Relaxed structures: Sc3Pd2Ni

In Sc3Pd2Ni, one Pd atom in 8 was replaced by Co or Au. All runs used one cell of 24 atoms, in which the atoms and the lattice relaxed.

Sc3Pd2Ni (P4/mmm), relaxed in r2SCAN:
{"group": "P4/mmm", "cell": {"a": 3.223, "c": 9.876}, "sites": [["Ni", "1d", 0.5, 0.5, 0.5], ["Pd", "2h", 0.5, 0.5, 0.1699], ["Sc", "1a", 0, 0, 0], ["Sc", "2g", 0, 0, 0.3457]]}

Sc3Pd2Ni (P4/mmm), relaxed in PBEsol:
{"group": "P4/mmm", "cell": {"a": 3.195, "c": 9.807}, "sites": [["Ni", "1d", 0.5, 0.5, 0.5], ["Pd", "2h", 0.5, 0.5, 0.1698], ["Sc", "1a", 0, 0, 0], ["Sc", "2g", 0, 0, 0.3455]]}

Sc3Pd2Ni (P4/mmm), relaxed in r2SCAN+SOC:
{"group": "P4/mmm", "cell": {"a": 3.225, "c": 9.867}, "sites": [["Ni", "1d", 0.5, 0.5, 0.5], ["Pd", "2h", 0.5, 0.5, 0.1699], ["Sc", "1a", 0, 0, 0], ["Sc", "2g", 0, 0, 0.3455]]}

Sc3Pd2Ni (P4/mmm), relaxed in HSE06:
{"group": "P4/mmm", "cell": {"a": 3.232, "c": 9.894}, "sites": [["Ni", "1d", 0.5, 0.5, 0.5], ["Pd", "2h", 0.5, 0.5, 0.1697], ["Sc", "1a", 0, 0, 0], ["Sc", "2g", 0, 0, 0.3458]]}

Co substituting for Pd in Sc3Pd2Ni (P4/mmm), 1 in 8, relaxed in r2SCAN:
{"group": "I4mm", "cell": {"a": 6.438, "c": 19.533}, "sites": [["Co", "2a", 0, 0, 0.3324], ["Ni", "2a", 0, 0, 0.0004], ["Ni", "2a", 0, 0, 0.4972], ["Ni", "4b", 0, 0.5, 0], ["Pd", "2a", 0, 0, 0.1659], ["Pd", "2a", 0, 0, 0.6662], ["Pd", "2a", 0, 0, 0.8355], ["Pd", "4b", 0, 0.5, 0.165], ["Pd", "4b", 0, 0.5, 0.3357], ["Sc", "8c", 0.2455, 0.2455, 0.2521], ["Sc", "8c", 0.2457, 0.2457, 0.4209], ["Sc", "8c", 0.2497, 0.2497, 0.5772]]}

Co substituting for Pd in Sc3Pd2Ni (P4/mmm), 1 in 8, relaxed in PBEsol:
{"group": "I4mm", "cell": {"a": 6.383, "c": 19.392}, "sites": [["Co", "2a", 0, 0, 0.3318], ["Ni", "2a", 0, 0, 0.4985], ["Ni", "2a", 0, 0, 0.9997], ["Ni", "4b", 0, 0.5, 0.4998], ["Pd", "2a", 0, 0, 0.1652], ["Pd", "2a", 0, 0, 0.6665], ["Pd", "2a", 0, 0, 0.8356], ["Pd", "4b", 0, 0.5, 0.1652], ["Pd", "4b", 0, 0.5, 0.3357], ["Sc", "8c", 0.2454, 0.2454, 0.2522], ["Sc", "8c", 0.2455, 0.2455, 0.4208], ["Sc", "8c", 0.2498, 0.2498, 0.5773]]}

Co substituting for Pd in Sc3Pd2Ni (P4/mmm), 1 in 8, relaxed in r2SCAN+SOC:
{"group": "I4mm", "cell": {"a": 6.437, "c": 19.539}, "sites": [["Co", "2a", 0, 0, 0.3326], ["Ni", "2a", 0, 0, 0.0003], ["Ni", "2a", 0, 0, 0.4973], ["Ni", "4b", 0, 0.5, 0], ["Pd", "2a", 0, 0, 0.1658], ["Pd", "2a", 0, 0, 0.6662], ["Pd", "2a", 0, 0, 0.8354], ["Pd", "4b", 0, 0.5, 0.165], ["Pd", "4b", 0, 0.5, 0.3357], ["Sc", "8c", 0.2456, 0.2456, 0.2521], ["Sc", "8c", 0.2457, 0.2457, 0.4208], ["Sc", "8c", 0.2497, 0.2497, 0.5773]]}

Co substituting for Pd in Sc3Pd2Ni (P4/mmm), 1 in 8, relaxed in HSE06:
{"group": "I4mm", "cell": {"a": 6.461, "c": 19.533}, "sites": [["Co", "2a", 0, 0, 0.3331], ["Ni", "2a", 0, 0, 0.002], ["Ni", "2a", 0, 0, 0.4951], ["Ni", "4b", 0, 0.5, 0.0002], ["Pd", "2a", 0, 0, 0.1676], ["Pd", "2a", 0, 0, 0.6651], ["Pd", "2a", 0, 0, 0.8356], ["Pd", "4b", 0, 0.5, 0.1651], ["Pd", "4b", 0, 0.5, 0.3353], ["Sc", "8c", 0.2456, 0.2456, 0.421], ["Sc", "8c", 0.2459, 0.2459, 0.252], ["Sc", "8c", 0.25, 0.25, 0.5771]]}

Au substituting for Pd in Sc3Pd2Ni (P4/mmm), 1 in 8, relaxed in r2SCAN:
{"group": "I4mm", "cell": {"a": 6.491, "c": 19.65}, "sites": [["Au", "2a", 0, 0, 0.3377], ["Ni", "2a", 0, 0, 0.001], ["Ni", "2a", 0, 0, 0.5006], ["Ni", "4b", 0, 0.5, 0], ["Pd", "2a", 0, 0, 0.1629], ["Pd", "2a", 0, 0, 0.6649], ["Pd", "2a", 0, 0, 0.8342], ["Pd", "4b", 0, 0.5, 0.1651], ["Pd", "4b", 0, 0.5, 0.3341], ["Sc", "8c", 0.248, 0.248, 0.9229], ["Sc", "8c", 0.2494, 0.2494, 0.7495], ["Sc", "8c", 0.2495, 0.2495, 0.5777]]}

Au substituting for Pd in Sc3Pd2Ni (P4/mmm), 1 in 8, relaxed in PBEsol:
{"group": "I4mm", "cell": {"a": 6.432, "c": 19.525}, "sites": [["Au", "2a", 0, 0, 0.3378], ["Ni", "2a", 0, 0, 0.0014], ["Ni", "2a", 0, 0, 0.5002], ["Ni", "4b", 0, 0.5, 0.0001], ["Pd", "2a", 0, 0, 0.1631], ["Pd", "2a", 0, 0, 0.6651], ["Pd", "2a", 0, 0, 0.8339], ["Pd", "4b", 0, 0.5, 0.1651], ["Pd", "4b", 0, 0.5, 0.334], ["Sc", "8c", 0.2477, 0.2477, 0.923], ["Sc", "8c", 0.2494, 0.2494, 0.7494], ["Sc", "8c", 0.2494, 0.2494, 0.5777]]}

Au substituting for Pd in Sc3Pd2Ni (P4/mmm), 1 in 8, relaxed in r2SCAN+SOC:
{"group": "I4mm", "cell": {"a": 6.489, "c": 19.647}, "sites": [["Au", "2a", 0, 0, 0.3376], ["Ni", "2a", 0, 0, 0.0009], ["Ni", "2a", 0, 0, 0.5006], ["Ni", "4b", 0, 0.5, 0.5], ["Pd", "2a", 0, 0, 0.1627], ["Pd", "2a", 0, 0, 0.6651], ["Pd", "2a", 0, 0, 0.8342], ["Pd", "4b", 0, 0.5, 0.1652], ["Pd", "4b", 0, 0.5, 0.3341], ["Sc", "8c", 0.2482, 0.2482, 0.9228], ["Sc", "8c", 0.2495, 0.2495, 0.5777], ["Sc", "8c", 0.2496, 0.2496, 0.7496]]}

Au substituting for Pd in Sc3Pd2Ni (P4/mmm), 1 in 8, relaxed in HSE06:
{"group": "I4mm", "cell": {"a": 6.524, "c": 19.616}, "sites": [["Au", "2a", 0, 0, 0.3375], ["Ni", "2a", 0, 0, 0.0007], ["Ni", "2a", 0, 0, 0.5006], ["Ni", "4b", 0, 0.5, 0.0003], ["Pd", "2a", 0, 0, 0.1631], ["Pd", "2a", 0, 0, 0.6649], ["Pd", "2a", 0, 0, 0.8342], ["Pd", "4b", 0, 0.5, 0.1652], ["Pd", "4b", 0, 0.5, 0.334], ["Sc", "8c", 0.2483, 0.2483, 0.9226], ["Sc", "8c", 0.2495, 0.2495, 0.7496], ["Sc", "8c", 0.2496, 0.2496, 0.5778]]}
